Relaxed structures: ZrMo2SiC4

In ZrMo2SiC4, every Zr atom was replaced by Ti, Nb, Hf or Ta. Each began in the structure of ZrMo2SiC4, and the atoms and the lattice relaxed within its symmetry.

ZrMo2SiC4 (P3m1), relaxed in optB86b-vdW (VASP):
{"group": "P3m1", "cell": {"a": 3.43, "c": 10.107}, "sites": [["C", "1a", 0, 0, 0.7712], ["C", "1b", "1/3", "2/3", 0.0039], ["C", "1b", "1/3", "2/3", 0.4589], ["C", "1c", "2/3", "1/3", 0.2162], ["Mo", "1b", "1/3", "2/3", 0.2277], ["Mo", "1c", "2/3", "1/3", 0.4277], ["Si", "1a", 0, 0, 0.9562], ["Zr", "1b", "1/3", "2/3", 0.6903]]}

ZrMo2SiC4 (P3m1), relaxed in LAK (VASP):
{"group": "P3m1", "cell": {"a": 3.452, "c": 10.256}, "sites": [["C", "1a", 0, 0, 0.7717], ["C", "1b", "1/3", "2/3", 0.0025], ["C", "1b", "1/3", "2/3", 0.461], ["C", "1c", "2/3", "1/3", 0.2181], ["Mo", "1b", "1/3", "2/3", 0.2267], ["Mo", "1c", "2/3", "1/3", 0.4251], ["Si", "1a", 0, 0, 0.9532], ["Zr", "1b", "1/3", "2/3", 0.6938]]}

ZrMo2SiC4 (P3m1), relaxed in TM (VASP):
{"group": "P3m1", "cell": {"a": 3.421, "c": 10.055}, "sites": [["C", "1a", 0, 0, 0.7722], ["C", "1b", "1/3", "2/3", 0.0022], ["C", "1b", "1/3", "2/3", 0.4593], ["C", "1c", "2/3", "1/3", 0.2147], ["Mo", "1b", "1/3", "2/3", 0.2279], ["Mo", "1c", "2/3", "1/3", 0.427], ["Si", "1a", 0, 0, 0.9568], ["Zr", "1b", "1/3", "2/3", 0.6919]]}

ZrMo2SiC4 (P3m1), relaxed in HSE12 (our DFT code):
{"group": "P3m1", "cell": {"a": 3.405, "c": 10.092}, "sites": [["C", "1a", 0, 0, 0.7715], ["C", "1b", "1/3", "2/3", 0.0042], ["C", "1b", "1/3", "2/3", 0.4623], ["C", "1c", "2/3", "1/3", 0.2156], ["Mo", "1b", "1/3", "2/3", 0.2264], ["Mo", "1c", "2/3", "1/3", 0.4223], ["Si", "1a", 0, 0, 0.9554], ["Zr", "1b", "1/3", "2/3", 0.6943]]}

TiMo2SiC4 (P3m1), relaxed in r2SCAN (our DFT code):
{"group": "P3m1", "cell": {"a": 3.38, "c": 9.804}, "sites": [["C", "1a", 0, 0, 0.754], ["C", "1b", "1/3", "2/3", 0.4838], ["C", "1b", "1/3", "2/3", 0.9937], ["C", "1c", "2/3", "1/3", 0.2157], ["Mo", "1b", "1/3", "2/3", 0.2254], ["Mo", "1c", "2/3", "1/3", 0.4304], ["Si", "1a", 0, 0, 0.9447], ["Ti", "1b", "1/3", "2/3", 0.7042]]}

TiMo2SiC4 (P3m1), relaxed in PBEsol (our DFT code):
{"group": "P3m1", "cell": {"a": 3.42, "c": 9.252}, "sites": [["C", "1a", 0, 0, 0.7376], ["C", "1b", "1/3", "2/3", 0.4762], ["C", "1b", "1/3", "2/3", 0.9855], ["C", "1c", "2/3", "1/3", 0.2195], ["Mo", "1b", "1/3", "2/3", 0.2332], ["Mo", "1c", "2/3", "1/3", 0.4484], ["Si", "1a", 0, 0, 0.9413], ["Ti", "1b", "1/3", "2/3", 0.7104]]}

TiMo2SiC4 (P3m1), relaxed in optB86b-vdW (VASP):
{"group": "P3m1", "cell": {"a": 3.386, "c": 9.761}, "sites": [["C", "1a", 0, 0, 0.7533], ["C", "1b", "1/3", "2/3", 0.4827], ["C", "1b", "1/3", "2/3", 0.9945], ["C", "1c", "2/3", "1/3", 0.2146], ["Mo", "1b", "1/3", "2/3", 0.2266], ["Mo", "1c", "2/3", "1/3", 0.4321], ["Si", "1a", 0, 0, 0.9459], ["Ti", "1b", "1/3", "2/3", 0.7024]]}

TiMo2SiC4 (P3m1), relaxed in LAK (VASP):
{"group": "P3m1", "cell": {"a": 3.402, "c": 9.929}, "sites": [["C", "1a", 0, 0, 0.7549], ["C", "1b", "1/3", "2/3", 0.4854], ["C", "1b", "1/3", "2/3", 0.9921], ["C", "1c", "2/3", "1/3", 0.2164], ["Mo", "1b", "1/3", "2/3", 0.2251], ["Mo", "1c", "2/3", "1/3", 0.4294], ["Si", "1a", 0, 0, 0.943], ["Ti", "1b", "1/3", "2/3", 0.7057]]}

TiMo2SiC4 (P3m1), relaxed in TM (VASP):
{"group": "P3m1", "cell": {"a": 3.386, "c": 9.655}, "sites": [["C", "1a", 0, 0, 0.7526], ["C", "1b", "1/3", "2/3", 0.4824], ["C", "1b", "1/3", "2/3", 0.9921], ["C", "1c", "2/3", "1/3", 0.2134], ["Mo", "1b", "1/3", "2/3", 0.2275], ["Mo", "1c", "2/3", "1/3", 0.4332], ["Si", "1a", 0, 0, 0.9457], ["Ti", "1b", "1/3", "2/3", 0.705]]}

TiMo2SiC4 (P3m1), relaxed in HSE06 (our DFT code):
{"group": "P3m1", "cell": {"a": 3.359, "c": 9.769}, "sites": [["C", "1a", 0, 0, 0.7541], ["C", "1b", "1/3", "2/3", 0.4841], ["C", "1b", "1/3", "2/3", 0.9946], ["C", "1c", "2/3", "1/3", 0.2144], ["Mo", "1b", "1/3", "2/3", 0.2254], ["Mo", "1c", "2/3", "1/3", 0.4286], ["Si", "1a", 0, 0, 0.9459], ["Ti", "1b", "1/3", "2/3", 0.705]]}

NbMo2SiC4 (P3m1), relaxed in PBEsol (our DFT code):
{"group": "P3m1", "cell": {"a": 3.42, "c": 9.526}, "sites": [["C", "1a", 0, 0, 0.7528], ["C", "1b", "1/3", "2/3", 0.471], ["C", "1b", "1/3", "2/3", 0.9897], ["C", "1c", "2/3", "1/3", 0.2188], ["Mo", "1b", "1/3", "2/3", 0.2321], ["Mo", "1c", "2/3", "1/3", 0.4398], ["Nb", "1b", "1/3", "2/3", 0.6965], ["Si", "1a", 0, 0, 0.9512]]}

NbMo2SiC4 (P3m1), relaxed in optB86b-vdW (VASP):
{"group": "P3m1", "cell": {"a": 3.433, "c": 9.617}, "sites": [["C", "1a", 0, 0, 0.7533], ["C", "1b", "1/3", "2/3", 0.4711], ["C", "1b", "1/3", "2/3", 0.9903], ["C", "1c", "2/3", "1/3", 0.2189], ["Mo", "1b", "1/3", "2/3", 0.2323], ["Mo", "1c", "2/3", "1/3", 0.4399], ["Nb", "1b", "1/3", "2/3", 0.6954], ["Si", "1a", 0, 0, 0.9507]]}

NbMo2SiC4 (P3m1), relaxed in LAK (VASP):
{"group": "P3m1", "cell": {"a": 3.449, "c": 9.779}, "sites": [["C", "1a", 0, 0, 0.7541], ["C", "1b", "1/3", "2/3", 0.4712], ["C", "1b", "1/3", "2/3", 0.988], ["C", "1c", "2/3", "1/3", 0.2221], ["Mo", "1b", "1/3", "2/3", 0.2336], ["Mo", "1c", "2/3", "1/3", 0.4398], ["Nb", "1b", "1/3", "2/3", 0.6958], ["Si", "1a", 0, 0, 0.9473]]}

NbMo2SiC4 (P3m1), relaxed in TM (VASP):
{"group": "P3m1", "cell": {"a": 3.426, "c": 9.543}, "sites": [["C", "1a", 0, 0, 0.7536], ["C", "1b", "1/3", "2/3", 0.4718], ["C", "1b", "1/3", "2/3", 0.9879], ["C", "1c", "2/3", "1/3", 0.2177], ["Mo", "1b", "1/3", "2/3", 0.2323], ["Mo", "1c", "2/3", "1/3", 0.4399], ["Nb", "1b", "1/3", "2/3", 0.6977], ["Si", "1a", 0, 0, 0.9511]]}

NbMo2SiC4 (P3m1), relaxed in HSE06 (our DFT code):
{"group": "P3m1", "cell": {"a": 3.413, "c": 9.568}, "sites": [["C", "1a", 0, 0, 0.7529], ["C", "1b", "1/3", "2/3", 0.4701], ["C", "1b", "1/3", "2/3", 0.9899], ["C", "1c", "2/3", "1/3", 0.2203], ["Mo", "1b", "1/3", "2/3", 0.2333], ["Mo", "1c", "2/3", "1/3", 0.4394], ["Nb", "1b", "1/3", "2/3", 0.6955], ["Si", "1a", 0, 0, 0.9505]]}

HfMo2SiC4 (P3m1), relaxed in r2SCAN (our DFT code):
{"group": "P3m1", "cell": {"a": 3.419, "c": 10.089}, "sites": [["C", "1a", 0, 0, 0.7691], ["C", "1b", "1/3", "2/3", 0.0032], ["C", "1b", "1/3", "2/3", 0.4643], ["C", "1c", "2/3", "1/3", 0.217], ["Hf", "1b", "1/3", "2/3", 0.6921], ["Mo", "1b", "1/3", "2/3", 0.2267], ["Mo", "1c", "2/3", "1/3", 0.4264], ["Si", "1a", 0, 0, 0.9532]]}

HfMo2SiC4 (P3m1), relaxed in PBEsol (our DFT code):
{"group": "P3m1", "cell": {"a": 3.407, "c": 9.99}, "sites": [["C", "1a", 0, 0, 0.7691], ["C", "1b", "1/3", "2/3", 0.0037], ["C", "1b", "1/3", "2/3", 0.4613], ["C", "1c", "2/3", "1/3", 0.2164], ["Hf", "1b", "1/3", "2/3", 0.69], ["Mo", "1b", "1/3", "2/3", 0.2279], ["Mo", "1c", "2/3", "1/3", 0.4283], ["Si", "1a", 0, 0, 0.9554]]}

HfMo2SiC4 (P3m1), relaxed in optB86b-vdW (VASP):
{"group": "P3m1", "cell": {"a": 3.421, "c": 10.071}, "sites": [["C", "1a", 0, 0, 0.7692], ["C", "1b", "1/3", "2/3", 0.0037], ["C", "1b", "1/3", "2/3", 0.463], ["C", "1c", "2/3", "1/3", 0.2159], ["Hf", "1b", "1/3", "2/3", 0.6902], ["Mo", "1b", "1/3", "2/3", 0.2276], ["Mo", "1c", "2/3", "1/3", 0.4277], ["Si", "1a", 0, 0, 0.9546]]}

HfMo2SiC4 (P3m1), relaxed in LAK (VASP):
{"group": "P3m1", "cell": {"a": 3.441, "c": 10.202}, "sites": [["C", "1a", 0, 0, 0.7688], ["C", "1b", "1/3", "2/3", 0.0019], ["C", "1b", "1/3", "2/3", 0.4677], ["C", "1c", "2/3", "1/3", 0.2177], ["Hf", "1b", "1/3", "2/3", 0.6943], ["Mo", "1b", "1/3", "2/3", 0.2258], ["Mo", "1c", "2/3", "1/3", 0.4252], ["Si", "1a", 0, 0, 0.9507]]}

HfMo2SiC4 (P3m1), relaxed in TM (VASP):
{"group": "P3m1", "cell": {"a": 3.412, "c": 10.003}, "sites": [["C", "1a", 0, 0, 0.7695], ["C", "1b", "1/3", "2/3", 0.0017], ["C", "1b", "1/3", "2/3", 0.464], ["C", "1c", "2/3", "1/3", 0.2146], ["Hf", "1b", "1/3", "2/3", 0.692], ["Mo", "1b", "1/3", "2/3", 0.2279], ["Mo", "1c", "2/3", "1/3", 0.4275], ["Si", "1a", 0, 0, 0.9548]]}

HfMo2SiC4 (P3m1), relaxed in HSE06 (our DFT code):
{"group": "P3m1", "cell": {"a": 3.404, "c": 10.075}, "sites": [["C", "1a", 0, 0, 0.7701], ["C", "1b", "1/3", "2/3", 0.0048], ["C", "1b", "1/3", "2/3", 0.4643], ["C", "1c", "2/3", "1/3", 0.2158], ["Hf", "1b", "1/3", "2/3", 0.6929], ["Mo", "1b", "1/3", "2/3", 0.2263], ["Mo", "1c", "2/3", "1/3", 0.4235], ["Si", "1a", 0, 0, 0.9543]]}

TaMo2SiC4 (P3m1), relaxed in r2SCAN (our DFT code):
{"group": "P3m1", "cell": {"a": 3.422, "c": 9.678}, "sites": [["C", "1a", 0, 0, 0.7546], ["C", "1b", "1/3", "2/3", 0.4713], ["C", "1b", "1/3", "2/3", 0.9912], ["C", "1c", "2/3", "1/3", 0.2204], ["Mo", "1b", "1/3", "2/3", 0.2329], ["Mo", "1c", "2/3", "1/3", 0.4389], ["Si", "1a", 0, 0, 0.9499], ["Ta", "1b", "1/3", "2/3", 0.6927]]}

TaMo2SiC4 (P3m1), relaxed in PBEsol (our DFT code):
{"group": "P3m1", "cell": {"a": 3.414, "c": 9.569}, "sites": [["C", "1a", 0, 0, 0.7543], ["C", "1b", "1/3", "2/3", 0.471], ["C", "1b", "1/3", "2/3", 0.9914], ["C", "1c", "2/3", "1/3", 0.2186], ["Mo", "1b", "1/3", "2/3", 0.2323], ["Mo", "1c", "2/3", "1/3", 0.4388], ["Si", "1a", 0, 0, 0.9519], ["Ta", "1b", "1/3", "2/3", 0.6936]]}

TaMo2SiC4 (P3m1), relaxed in optB86b-vdW (VASP):
{"group": "P3m1", "cell": {"a": 3.427, "c": 9.669}, "sites": [["C", "1a", 0, 0, 0.7551], ["C", "1b", "1/3", "2/3", 0.4708], ["C", "1b", "1/3", "2/3", 0.9924], ["C", "1c", "2/3", "1/3", 0.2187], ["Mo", "1b", "1/3", "2/3", 0.2325], ["Mo", "1c", "2/3", "1/3", 0.4388], ["Si", "1a", 0, 0, 0.9515], ["Ta", "1b", "1/3", "2/3", 0.6922]]}

TaMo2SiC4 (P3m1), relaxed in LAK (VASP):
{"group": "P3m1", "cell": {"a": 3.442, "c": 9.816}, "sites": [["C", "1a", 0, 0, 0.7554], ["C", "1b", "1/3", "2/3", 0.4714], ["C", "1b", "1/3", "2/3", 0.9903], ["C", "1c", "2/3", "1/3", 0.2219], ["Mo", "1b", "1/3", "2/3", 0.2337], ["Mo", "1c", "2/3", "1/3", 0.4392], ["Si", "1a", 0, 0, 0.9482], ["Ta", "1b", "1/3", "2/3", 0.692]]}

TaMo2SiC4 (P3m1), relaxed in TM (VASP):
{"group": "P3m1", "cell": {"a": 3.42, "c": 9.579}, "sites": [["C", "1a", 0, 0, 0.755], ["C", "1b", "1/3", "2/3", 0.4719], ["C", "1b", "1/3", "2/3", 0.9894], ["C", "1c", "2/3", "1/3", 0.2175], ["Mo", "1b", "1/3", "2/3", 0.2326], ["Mo", "1c", "2/3", "1/3", 0.439], ["Si", "1a", 0, 0, 0.9517], ["Ta", "1b", "1/3", "2/3", 0.6948]]}

TaMo2SiC4 (P3m1), relaxed in HSE06 (our DFT code):
{"group": "P3m1", "cell": {"a": 3.408, "c": 9.62}, "sites": [["C", "1a", 0, 0, 0.7548], ["C", "1b", "1/3", "2/3", 0.4696], ["C", "1b", "1/3", "2/3", 0.9921], ["C", "1c", "2/3", "1/3", 0.2201], ["Mo", "1b", "1/3", "2/3", 0.2334], ["Mo", "1c", "2/3", "1/3", 0.4383], ["Si", "1a", 0, 0, 0.9514], ["Ta", "1b", "1/3", "2/3", 0.6923]]}

TaMo2SiC4 (P3m1), relaxed in HSE12 (our DFT code):
{"group": "P3m1", "cell": {"a": 3.403, "c": 9.61}, "sites": [["C", "1a", 0, 0, 0.7548], ["C", "1b", "1/3", "2/3", 0.4694], ["C", "1b", "1/3", "2/3", 0.9921], ["C", "1c", "2/3", "1/3", 0.2202], ["Mo", "1b", "1/3", "2/3", 0.2336], ["Mo", "1c", "2/3", "1/3", 0.4383], ["Si", "1a", 0, 0, 0.9514], ["Ta", "1b", "1/3", "2/3", 0.6922]]}
